Computed properties of Mg5CdTeS2Se3 (Pmm2)

Mg5CdTeS2Se3 was built from Pb5CdS3Se3 (Pmm2; itself made from PbS by substitution) by replacing Pb by Mg, then replacing 33.3% of the S by Te in an ordered pattern.

Method
The geometry is from HSE06 (our DFT code, 420 eV cutoff) under symmetry constraints. Values from r2SCAN (our DFT code) and the machine-learned potential PET-OMat-S follow a separate relaxation.

Computing times, on virtual CPUs of a shared AMD EPYC server
Method | k-points | One run
HSE06 (our DFT code) | 7×5×2 | 68 s on 4 CPUs
HSE06 (VASP) | 5×4×2 | not given
r2SCAN (our DFT code) | 7×5×2 | 95 s on 1 CPU
revTPSS (VASP) | 7×5×2 | not given
HISS (our DFT code) | 4×3×1 | 88 s on 1 CPU
PET-OMat-S | n/a | under 1 s on 1 CPU
One run is the wall time to compute the 12-atom cell from scratch, at fixed geometry with those k-points, plus any analysis of its bands, orbitals and charges, which differs between methods. Semilocal runs correct the energies, forces and stresses of HSE06 (VASP) for a coarse k-mesh, and a single run's time leaves them out.

Spin-orbit coupling is left out of the properties listed below, though the crystal holds Te. The formation energy's elemental references include the S8 molecule.

Structure
The crystal is orthorhombic (Pmm2). Its primitive cell in POSCAR format:
Mg5CdTeS2Se3
1.0
3.8787 0 0
0 5.5199 0
0 0 11.7003
Te S Se Cd Mg
1 2 3 1 5
Direct
0.5 0 0.83
0 0.5 0.9976
0.5 0 0.495
0 0.5 0.3397
0 0.5 0.6623
0.5 0 0.1725
0.5 0.5 0.1603
0 0 0.0117
0 0 0.3435
0.5 0.5 0.5028
0 0 0.6423
0.5 0.5 0.8425

Properties
Property | Method and value
Band gap (eV) | HSE06 gives 1.09, r2SCAN gives 0.83
Formation energy (eV/atom) | HSE06 gives −1.211, r2SCAN gives −1.274, PET-OMat-S gives −1.054
Volume per atom (Å³) | HSE06 gives 20.88, r2SCAN gives 20.98, PET-OMat-S gives 21.38
Bulk modulus (GPa) | PET-OMat-S gives 61

In HSE06 the gap is indirect; the valence edge is mainly Te p. vdW-DF2 typically makes a semiconductor's gap 1.0 eV too narrow. VdW-DF2 in the program VASP disagrees on the band gap, giving 0.06 eV. Local-orbital LDA in the program CP2K disagrees on the band gap, giving 0.13 eV.

Stability
At 0 K, PBEsol in our DFT code finds no imaginary vibration at the zone centre. Its HSE06 energy of mixing from Mg5CdS3Se3 and Mg5CdTe3Se3 in the Pmm2 structure is +22 meV/atom.